Relaxed structures: C12H8N2Te4

Hydrostatic pressure was applied to C12H8N2Te4. The atoms and the lattice relaxed at each pressure.

C12H8N2Te4 (P-1), relaxed in HSE06+D3(BJ):
{"group": "P-1", "cell": {"a": 3.374, "b": 9.274, "c": 10.63, "alpha": 78.24, "beta": 87.65, "gamma": 87.02}, "sites": [["C", "2i", 0.0455, 0.5437, 0.5459], ["C", "2i", 0.0652, 0.4835, 0.678], ["C", "2i", 0.1531, 0.5697, 0.7619], ["C", "2i", 0.1889, 0.7695, 0.5821], ["C", "2i", 0.2178, 0.7211, 0.7168], ["C", "2i", 0.3061, 0.8179, 0.7983], ["H", "2i", 0.009, 0.3681, 0.7113], ["H", "2i", 0.1687, 0.5235, 0.8638], ["H", "2i", 0.239, 0.8845, 0.539], ["H", "2i", 0.4297, 0.0856, 0.8611], ["N", "2i", 0.1088, 0.6875, 0.5011], ["Te", "2i", 0.33, 0.7511, 0.9941], ["Te", "2i", 0.3489, 0.0377, 0.7189]]}

C12H8N2Te4 (P-1), at 0.5 GPa, relaxed in r2SCAN+D3(BJ):
{"group": "P-1", "cell": {"a": 3.427, "b": 9.067, "c": 10.748, "alpha": 79.73, "beta": 84.36, "gamma": 85.47}, "sites": [["C", "2i", 0.0488, 0.5431, 0.5456], ["C", "2i", 0.0701, 0.4805, 0.6748], ["C", "2i", 0.1654, 0.5662, 0.7586], ["C", "2i", 0.2036, 0.7709, 0.5846], ["C", "2i", 0.2355, 0.72, 0.7166], ["C", "2i", 0.3306, 0.8167, 0.7976], ["H", "2i", 0.01, 0.3637, 0.7058], ["H", "2i", 0.1832, 0.5183, 0.8578], ["H", "2i", 0.2559, 0.8875, 0.5445], ["H", "2i", 0.4714, 0.0884, 0.864], ["N", "2i", 0.117, 0.6896, 0.5035], ["Te", "2i", 0.3329, 0.7491, 0.9914], ["Te", "2i", 0.3985, 0.041, 0.7211]]}

C12H8N2Te4 (P-1), at 1 GPa, relaxed in r2SCAN+D3(BJ):
{"group": "P-1", "cell": {"a": 3.406, "b": 8.934, "c": 10.748, "alpha": 79.69, "beta": 83.39, "gamma": 85.31}, "sites": [["C", "2i", 0.0496, 0.543, 0.5457], ["C", "2i", 0.0665, 0.4787, 0.6749], ["C", "2i", 0.164, 0.5646, 0.7586], ["C", "2i", 0.211, 0.773, 0.5849], ["C", "2i", 0.2393, 0.7205, 0.7168], ["C", "2i", 0.3361, 0.8176, 0.7977], ["H", "2i", 0.0015, 0.3605, 0.7057], ["H", "2i", 0.1786, 0.5157, 0.8579], ["H", "2i", 0.2676, 0.8912, 0.545], ["H", "2i", 0.4807, 0.0918, 0.8653], ["N", "2i", 0.1232, 0.6914, 0.5037], ["Te", "2i", 0.3301, 0.7486, 0.9913], ["Te", "2i", 0.4113, 0.0446, 0.7216]]}

C12H8N2Te4 (P-1), at 1 GPa, relaxed in rVV10:
{"group": "P-1", "cell": {"a": 3.463, "b": 8.915, "c": 10.865, "alpha": 79.53, "beta": 82.81, "gamma": 85.44}, "sites": [["C", "2i", 0.0503, 0.5428, 0.5455], ["C", "2i", 0.0686, 0.477, 0.674], ["C", "2i", 0.1674, 0.5626, 0.7573], ["C", "2i", 0.2132, 0.7744, 0.5851], ["C", "2i", 0.2422, 0.7203, 0.7163], ["C", "2i", 0.3387, 0.8172, 0.7968], ["H", "2i", 0.0048, 0.3573, 0.7046], ["H", "2i", 0.1831, 0.512, 0.8559], ["H", "2i", 0.2692, 0.8939, 0.5455], ["H", "2i", 0.4898, 0.0933, 0.8649], ["N", "2i", 0.1245, 0.693, 0.5039], ["Te", "2i", 0.3269, 0.7464, 0.9913], ["Te", "2i", 0.424, 0.0477, 0.72]]}

C12H8N2Te4 (P-1), at 1 GPa, relaxed in HSE06+D3(BJ):
{"group": "P-1", "cell": {"a": 3.325, "b": 8.912, "c": 10.725, "alpha": 78.64, "beta": 84.46, "gamma": 86.6}, "sites": [["C", "2i", 0.048, 0.5436, 0.546], ["C", "2i", 0.0619, 0.4784, 0.6759], ["C", "2i", 0.1569, 0.565, 0.7597], ["C", "2i", 0.2051, 0.7753, 0.5846], ["C", "2i", 0.231, 0.722, 0.717], ["C", "2i", 0.326, 0.8196, 0.7985], ["H", "2i", 0.0029, 0.6413, 0.2926], ["H", "2i", 0.1697, 0.5152, 0.86], ["H", "2i", 0.2613, 0.8949, 0.5435], ["H", "2i", 0.4612, 0.0935, 0.8648], ["N", "2i", 0.121, 0.6927, 0.5035], ["Te", "2i", 0.3219, 0.7483, 0.9919], ["Te", "2i", 0.3982, 0.0466, 0.7217]]}

C12H8N2Te4 (P-1), at 2 GPa, relaxed in r2SCAN+D3(BJ):
{"group": "P-1", "cell": {"a": 3.366, "b": 8.801, "c": 10.687, "alpha": 79.38, "beta": 82.83, "gamma": 84.42}, "sites": [["C", "2i", 0.0489, 0.5432, 0.5459], ["C", "2i", 0.0629, 0.4776, 0.6761], ["C", "2i", 0.1617, 0.5638, 0.7599], ["C", "2i", 0.2113, 0.7757, 0.5847], ["C", "2i", 0.2393, 0.7216, 0.7173], ["C", "2i", 0.3385, 0.8191, 0.7981], ["H", "2i", 0.006, 0.6419, 0.2924], ["H", "2i", 0.1744, 0.5139, 0.86], ["H", "2i", 0.2689, 0.8955, 0.5442], ["H", "2i", 0.482, 0.0958, 0.8659], ["N", "2i", 0.1235, 0.6936, 0.5033], ["Te", "2i", 0.3299, 0.7479, 0.9927], ["Te", "2i", 0.412, 0.0492, 0.7209]]}

C12H8N2Te4 (P-1), at 2 GPa, relaxed in rVV10:
{"group": "P-1", "cell": {"a": 3.421, "b": 8.821, "c": 10.773, "alpha": 79.09, "beta": 82.74, "gamma": 84.27}, "sites": [["C", "2i", 0.0492, 0.543, 0.5457], ["C", "2i", 0.0656, 0.4766, 0.6758], ["C", "2i", 0.1645, 0.5626, 0.7594], ["C", "2i", 0.2102, 0.7765, 0.5845], ["C", "2i", 0.2396, 0.7215, 0.7169], ["C", "2i", 0.3372, 0.8188, 0.7974], ["H", "2i", 0.0008, 0.6437, 0.2924], ["H", "2i", 0.1791, 0.5115, 0.8592], ["H", "2i", 0.2663, 0.8971, 0.5439], ["H", "2i", 0.4845, 0.0963, 0.8653], ["N", "2i", 0.1224, 0.6946, 0.5029], ["Te", "2i", 0.3279, 0.7462, 0.9934], ["Te", "2i", 0.4128, 0.0518, 0.7191]]}

C12H8N2Te4 (P-1), at 2 GPa, relaxed in HSE06+D3(BJ):
{"group": "P-1", "cell": {"a": 3.291, "b": 8.795, "c": 10.642, "alpha": 78.25, "beta": 84.21, "gamma": 85.43}, "sites": [["C", "2i", 0.0469, 0.5439, 0.5462], ["C", "2i", 0.0591, 0.4776, 0.6774], ["C", "2i", 0.1551, 0.5646, 0.7614], ["C", "2i", 0.2027, 0.7779, 0.584], ["C", "2i", 0.23, 0.7232, 0.7176], ["C", "2i", 0.3275, 0.8211, 0.7991], ["H", "2i", 0.0085, 0.643, 0.29], ["H", "2i", 0.167, 0.5142, 0.8627], ["H", "2i", 0.259, 0.8988, 0.5421], ["H", "2i", 0.459, 0.0974, 0.8653], ["N", "2i", 0.1189, 0.6947, 0.5027], ["Te", "2i", 0.3243, 0.7475, 0.9938], ["Te", "2i", 0.3923, 0.0512, 0.7208]]}
